Relaxed structures: Ti2C

One point defect at a time was put into Ti2C: C vacancy; C interstitial; H interstitial. The perfect cell has 24 atoms. Its lattice was held, and the atoms relaxed.

A neutral H interstitial in Ti2C (Fd-3m), 24-atom cell, relaxed in PBEsol (Quantum ESPRESSO):
{"group": "P-4m2", "cell": {"a": 6.044, "c": 8.548}, "sites": [["C", "4j", 0, 0.2508, 0.3751], ["C", "4k", 0.25, 0.5, 0.1256], ["H", "1c", 0.5, 0.5, 0.5], ["Ti", "4j", 0, 0.2376, 0.6198], ["Ti", "4j", 0, 0.2619, 0.1311], ["Ti", "4k", 0.2403, 0.5, 0.3704], ["Ti", "4k", 0.2607, 0.5, 0.8815]]}
